Computed properties of InGa2AlSb2As2 (Amm2)

This crystal was built from InGa2AlSb4 (Amm2; itself made from GaSb by substitution) by replacing 50% of the Sb by As in an ordered pattern.

How was it computed?
We optimised the atoms and lattice with plane-wave r2SCAN in our DFT code, keeping the symmetry. For comparison we relaxed it with the hybrid HSE06 (VASP) and PBEsol (our DFT code).

Computing times, on virtual CPUs of a shared AMD EPYC server
Method | k-points | One run
r2SCAN (our DFT code) | 6×4×4 | 77 s on 1 CPU
r2SCAN (VASP) | 6×4×4 | not given
PBEsol (our DFT code) | 6×4×4 | 55 s on 1 CPU
SCAN (GPAW) | 6×4×4 | not given
r2SCAN-L (VASP) | 6×4×4 | not given
r2SCANh (VASP) | 3×2×2 | not given
HSE06 (VASP) | 4×2×2 | not given
One run is the wall time to compute the 8-atom cell from scratch, at fixed geometry with those k-points, plus any analysis of its bands, orbitals and charges, which differs between methods. Semilocal runs correct the energies, forces and stresses of HSE06 (VASP) for a coarse k-mesh, and a single run's time leaves them out.

Spin-orbit coupling is left out of the properties listed below, though the crystal holds Sb. The hardness isn't simulated, but is estimated as 0.151 times the shear modulus, by Teter's empirical rule. In tests on known covalent crystals, that was typically within 20% of the measured hardness, and at times 50% off. It leaves out the hardening of real samples by alloying, dopants and other defects. The HSE06 k-mesh is coarse, which can put its gap about 0.1 eV off.

Where are the atoms?
Orthorhombic, Amm2 (No. 38), with a = 4.261 Å, b = 8.490 Å, c = 12.063 Å
Al 2a (0, 0, 0.5096)
Ga 4e (1/2, 0.250, 0.2420)
In 2a (0, 0, 0.0083)
As 2b (1/2, 0, 0.1341), 2b (1/2, 0, 0.6243)
Sb 4d (0, 0.241, 0.3699)

What is known of its stability?
At 0 K, r2SCAN finds no imaginary vibration at the zone centre. Its r2SCAN energy of mixing from InGa2AlSb4 and InGa2AlAs4 in the Amm2 structure is +34 meV/atom.

What does the calculation predict?
Property | r2SCAN | HSE06 | PBEsol
Band gap (eV) | 0.24 | 0.60 | 0.00
Formation energy (eV/atom) | −0.309 | −0.318 | −0.163
Volume per atom (Å³) | 27.27 | 27.26 | 27.05
Bulk modulus (GPa) | n/a | n/a | 56
Vickers hardness estimate (GPa) | n/a | n/a | 4.4
Harmonic-mean hole mass (m_e) | n/a | 0.13 | n/a

The r2SCAN gap is so narrow that the bands may be crossed or inverted.